Relaxed structures: SrCu2O3

The amount of F in SrCu2O3 was varied, by putting it in place of one O atom (3-fold site) in cells of 36, 24 and 12 atoms. In each cell the atoms and the lattice relaxed.

SrCu2O3 (Cmmm), relaxed in HSE06:
{"group": "Cmmm", "cell": {"a": 3.946, "b": 11.446, "c": 3.532}, "sites": [["Cu", "4j", 0, 0.3345, 0.5], ["O", "2c", 0, 0.5, 0.5], ["O", "4j", 0, 0.1694, 0.5], ["Sr", "2a", 0, 0, 0]]}

SrCu2O3 (Cmmm), relaxed in HISS:
{"group": "Cmmm", "cell": {"a": 3.926, "b": 11.402, "c": 3.507}, "sites": [["Cu", "4j", 0, 0.3345, 0.5], ["O", "2c", 0, 0.5, 0.5], ["O", "4j", 0, 0.1694, 0.5], ["Sr", "2a", 0, 0, 0]]}

F substituting for O (3-fold site) in SrCu2O3 (Cmmm), 5.56% F, relaxed in r2SCAN:
36
Lattice="-3.9652 0 6.9948 5.9476 -5.74 -0.0001 5.9476 5.74 -0.0001" pbc="T T T"
Sr 0.008 0 0.002
Sr 3.956 -0.005 0
O 6.026 -3.757 1.741
Cu 5.937 -1.87 1.748
O 7.93 -1.902 1.749
Cu 1.983 -1.84 1.749
O 5.923 0.023 1.75
O 9.937 0.023 1.747
O 1.982 0.074 1.749
F 7.93 1.831 1.749
Cu 1.983 1.943 1.749
Cu 5.833 1.918 1.747
O 5.999 3.791 1.747
Cu 3.976 3.87 1.749
Cu 4.079 -3.822 1.75
O 3.914 -1.949 1.75
O 3.886 1.983 1.756
Sr 7.929 -0.054 3.517
Sr 0.009 -0.005 3.497
Sr 3.957 0 3.495
Cu 3.965 -3.857 5.223
O 1.982 -3.794 5.196
O 0 -1.971 5.246
O 3.963 -1.971 5.234
Cu 1.979 -1.909 5.23
Cu 5.947 -1.912 5.246
O -1.984 -0.013 5.24
O 5.948 -0.016 5.246
O 0 1.945 5.246
Cu 5.948 1.882 5.246
O 1.984 -0.013 5.252
Cu 1.982 1.884 5.269
O 3.966 1.946 5.296
O 1.985 3.769 5.258
Cu 3.969 3.831 5.262
Sr 3.966 -0.054 6.975

F substituting for O (3-fold site) in SrCu2O3 (Cmmm), 5.56% F, relaxed in PBEsol:
36
Lattice="-3.9488 0 6.958 5.9232 -5.715 0 5.9232 5.715 0" pbc="T T T"
Sr 0.008 0.002 0.002
Cu 4.06 -3.805 1.742
O 5.999 -3.74 1.733
O 3.894 -1.938 1.741
Cu 5.909 -1.859 1.739
O 7.898 -1.888 1.739
Cu 1.974 -1.83 1.739
O 5.899 0.025 1.74
O 9.896 0.025 1.739
O 1.974 0.073 1.739
F 7.898 1.817 1.739
Cu 1.974 1.936 1.739
Cu 5.812 1.91 1.737
O 3.873 1.975 1.746
O 5.978 3.777 1.738
Cu 3.963 3.856 1.74
Sr 7.897 -0.059 3.501
Sr 0.009 -0.004 3.48
Sr 3.941 0.002 3.477
O 1.973 -3.78 5.168
Cu 3.949 -3.843 5.193
O 0 -1.962 5.219
O 3.946 -1.962 5.202
Cu 1.97 -1.899 5.201
Cu 5.923 -1.902 5.218
O -1.977 -0.014 5.214
O 1.977 -0.014 5.223
O 5.923 -0.016 5.218
O 0 1.935 5.219
Cu 1.974 1.872 5.244
Cu 5.923 1.871 5.218
O 1.977 3.753 5.235
Cu 3.953 3.816 5.236
O 3.95 1.935 5.269
Sr 3.95 -0.059 6.936
Sr -0.009 -0.004 6.957

F substituting for O (3-fold site) in SrCu2O3 (Cmmm), 5.56% F, relaxed in HSE06:
36
Lattice="-3.9951 0 7.0394 5.9924 -5.7231 -0.0002 5.9924 5.7231 -0.0002" pbc="T T T"
Sr 0.008 -0.007 0.015
Sr 3.987 -0.01 0.011
Cu 4.126 -3.797 1.76
O 6.117 -3.746 1.752
O 3.948 -1.925 1.761
Cu 5.974 -1.866 1.758
O 7.99 -1.884 1.76
Cu 1.997 -1.844 1.76
O 5.945 0.017 1.761
O 10.035 0.017 1.758
O 1.997 0.103 1.76
F 7.99 1.772 1.76
Cu 1.997 1.948 1.76
Cu 5.862 1.926 1.759
O 3.87 1.977 1.768
O 6.039 3.798 1.758
Cu 4.013 3.857 1.761
Sr 0.008 -0.01 3.508
Sr 3.987 -0.007 3.504
Sr 7.989 -0.045 3.532
O 1.995 -3.783 5.239
Cu 3.995 -3.847 5.261
O 0 -1.969 5.279
O 3.992 -1.969 5.275
Cu 1.994 -1.905 5.267
Cu 5.992 -1.908 5.279
O -2.001 -0.015 5.272
O 2.001 -0.015 5.287
O 5.992 -0.017 5.279
O 0 1.939 5.279
Cu 1.997 1.876 5.298
O 3.997 1.94 5.32
Cu 5.992 1.875 5.279
O 2 3.754 5.284
Cu 3.998 3.818 5.292
Sr 3.996 -0.045 7.026

F substituting for O (3-fold site) in SrCu2O3 (Cmmm), 5.56% F, relaxed in HISS:
36
Lattice="-3.9804 0 6.9844 5.9708 -5.6983 0.0001 5.9708 5.6983 0.0001" pbc="T T T"
Sr 0.004 -0.01 0.018
Sr 3.975 -0.012 0.015
Cu 4.116 -3.785 1.748
O 6.127 -3.731 1.74
O 3.954 -1.91 1.749
Cu 5.952 -1.866 1.745
O 7.961 -1.891 1.746
Cu 1.99 -1.843 1.746
O 5.938 0.003 1.748
O 9.984 0.003 1.745
O 1.99 0.112 1.746
F 7.961 1.768 1.746
Cu 1.99 1.936 1.746
Cu 5.836 1.913 1.745
Cu 4 3.832 1.747
O 5.997 3.788 1.744
O 3.824 1.967 1.753
Sr 0.005 -0.012 3.478
Sr 3.976 -0.01 3.475
Sr 7.96 -0.032 3.497
O 1.987 -3.761 5.207
Cu 3.981 -3.83 5.222
O 0 -1.96 5.238
O 3.978 -1.961 5.239
Cu 1.988 -1.893 5.23
Cu 5.971 -1.895 5.238
O -1.993 -0.013 5.233
O 1.993 -0.013 5.244
O 5.971 -0.014 5.238
O 0 1.936 5.238
Cu 5.971 1.869 5.238
O 1.993 3.737 5.237
Cu 3.983 3.805 5.247
Cu 1.99 1.869 5.255
O 3.984 1.937 5.27
Sr 3.982 -0.032 6.98

F substituting for O (3-fold site) in SrCu2O3 (Cmmm), 8.33% F, relaxed in r2SCAN:
24
Lattice="1.9905 -5.7438 3.4918 1.9905 5.7438 3.4918 -7.9619 0 -0.0001" pbc="T T T"
Sr -0.005 -0.052 0.031
Sr -3.977 -0.01 0.011
O -4.042 -1.969 1.747
O 0.061 -1.969 1.744
Cu -1.99 -1.902 1.746
Cu -5.971 -1.847 1.746
O -1.99 0.006 1.746
O -5.971 0.059 1.746
Cu -5.971 1.933 1.746
Cu -1.99 1.913 1.746
O 0.013 1.971 1.697
O -3.994 1.971 1.794
Sr -3.976 -0.052 3.461
Sr -0.004 -0.01 3.481
O -3.981 -1.92 5.238
O 0 -1.935 5.238
Cu 1.989 -1.889 5.224
O -1.998 0.008 5.237
O 1.998 0.008 5.239
F -3.981 1.836 5.238
Cu -1.903 1.9 5.239
O 0 1.937 5.238
Cu 1.904 1.9 5.237
Cu -1.989 -1.889 5.251

F substituting for O (3-fold site) in SrCu2O3 (Cmmm), 8.33% F, relaxed in PBEsol:
24
Lattice="1.9829 -5.7167 3.4737 1.9829 5.7167 3.4737 -7.9311 0 -0.0004" pbc="T T T"
Sr -3.962 -0.008 0.012
O -4.027 -1.956 1.736
O 0.062 -1.956 1.737
Cu -1.983 -1.892 1.737
Cu -5.948 -1.837 1.737
O -1.983 0.004 1.737
O -5.948 0.058 1.737
Cu -5.948 1.925 1.737
Cu -1.983 1.901 1.737
O 0.012 1.959 1.689
O -3.978 1.959 1.784
Sr -3.961 -0.056 3.442
Sr -0.004 -0.008 3.461
Sr 1.978 5.661 3.505
O -3.965 -1.907 5.21
Cu -1.978 -1.878 5.224
O 0 -1.923 5.21
Cu 1.978 -1.878 5.197
O -1.993 0.009 5.209
O 1.994 0.009 5.212
F -3.965 1.823 5.21
Cu -1.898 1.89 5.211
O 0 1.927 5.21
Cu 1.898 1.89 5.21

F substituting for O (3-fold site) in SrCu2O3 (Cmmm), 8.33% F, relaxed in HSE06:
24
Lattice="2.0051 -5.7362 3.5149 2.0051 5.7362 3.5149 -8.0208 0 0.0002" pbc="T T T"
Sr -0.005 -0.054 0.045
Sr -4.007 -0.023 0.014
O 0.051 1.981 1.715
O -4.106 -1.975 1.763
O 0.095 -1.975 1.752
Cu -2.005 -1.891 1.758
Cu -6.016 -1.849 1.758
O -2.005 0.028 1.758
O -6.016 0.088 1.758
Cu -6.016 1.947 1.758
Cu -2.005 1.922 1.758
O -4.061 1.981 1.8
Sr -4.005 -0.054 3.471
Sr -0.004 -0.023 3.501
O -4.011 -1.892 5.273
Cu -2.004 -1.882 5.285
O 0 -1.926 5.272
Cu 2.004 -1.882 5.26
O -1.985 0.002 5.27
O 1.985 0.002 5.274
F -4.011 1.756 5.273
Cu -1.907 1.898 5.273
O 0 1.925 5.272
Cu 1.907 1.898 5.272

F substituting for O (3-fold site) in SrCu2O3 (Cmmm), 8.33% F, relaxed in HISS:
24
Lattice="2.0002 -5.7153 3.4875 2.0002 5.7153 3.4875 -8.0037 0 0.0016" pbc="T T T"
Sr -0.005 -0.05 0.052
O 0.091 -1.981 1.736
Cu -2.001 -1.881 1.744
Cu -6.003 -1.849 1.745
O -2.001 0.026 1.744
O -6.003 0.131 1.745
Cu -2.001 1.91 1.744
Cu -6.003 1.955 1.745
O 0.135 1.987 1.704
O -4.093 -1.981 1.752
O -4.138 1.987 1.785
Sr -3.998 -0.05 3.437
Sr -0.003 -0.03 3.471
Sr -1.999 5.685 3.505
O -4.003 -1.884 5.233
Cu -1.995 -1.871 5.245
O -0.001 -1.925 5.232
Cu 1.993 -1.871 5.219
O -1.967 0.004 5.232
O 1.965 0.004 5.232
F -4.003 1.707 5.233
Cu -1.903 1.887 5.227
O -0.001 1.919 5.232
Cu 1.901 1.887 5.237

F substituting for O (3-fold site) in SrCu2O3 (Cmmm), 16.7% F, relaxed in r2SCAN (doubtful):
12
Lattice="4.0798 0 3.4696 -4.0798 0 3.4696 2.0402 -5.7131 0" pbc="T T T"
O 0.006 -5.706 1.735
F 2.054 -3.867 1.735
Cu -0.108 -3.811 1.735
O 0.107 -1.947 1.735
Cu 2.032 -1.829 1.735
Sr -0.001 -0.061 3.484
Sr 4.079 -0.061 3.456
O 0.003 -5.645 5.204
Cu 0.097 -3.777 5.204
O 2.028 -3.77 5.204
O -0.112 -1.919 5.204
Cu 2.057 -1.886 5.204

F substituting for O (3-fold site) in SrCu2O3 (Cmmm), 16.7% F, relaxed in PBEsol:
12
Lattice="4.0683 -0.0008 3.4516 -4.0683 0.0008 3.4516 2.0356 -5.6802 0" pbc="T T T"
O 0.017 -5.676 1.726
Cu -0.106 -3.793 1.726
F 2.046 -3.844 1.726
O 0.108 -1.934 1.726
Cu 2.028 -1.817 1.726
Sr 4.067 -0.064 3.439
Sr -0.001 -0.063 3.464
O -0.006 -5.611 5.177
Cu 0.099 -3.752 5.177
O 2.027 -3.752 5.177
O -0.112 -1.899 5.177
Cu 2.046 -1.877 5.177

F substituting for O (3-fold site) in SrCu2O3 (Cmmm), 16.7% F, relaxed in HSE06 (doubtful: it relaxed to a cell whose proportions differ from the given one's by over 8%):
12
Lattice="4.3148 -0.003 3.4995 -4.3148 0.003 3.4995 2.162 -5.5502 0" pbc="T T T"
O 0 -5.521 1.75
F 2.282 -3.782 1.75
Cu -0.177 -3.657 1.75
O 0.311 -1.871 1.75
Cu 2.162 -1.813 1.75
Sr -0.021 -0.073 3.504
Sr 4.294 -0.076 3.495
O 0.052 -5.523 5.249
Cu 0.152 -3.662 5.249
O 2.092 -3.653 5.249
O -0.294 -1.856 5.249
Cu 2.12 -1.816 5.249

F substituting for O (3-fold site) in SrCu2O3 (Cmmm), 16.7% F, relaxed in HISS (doubtful: it relaxed to a cell whose proportions differ from the given one's by over 8%):
12
Lattice="4.3401 0.0112 3.4702 -4.3401 -0.0112 3.4702 2.1547 -5.5153 0" pbc="T T T"
F 2.413 -3.79 1.735
Cu -0.145 -3.617 1.735
O 0.342 -1.839 1.735
Cu 2.169 -1.8 1.735
Sr 4.316 -0.06 3.45
Sr -0.025 -0.071 3.491
O 0.079 -5.501 5.205
O 4.289 -5.465 5.205
Cu 0.095 -3.664 5.205
O 1.938 -3.611 5.205
O -0.332 -1.874 5.205
Cu 2.13 -1.789 5.205
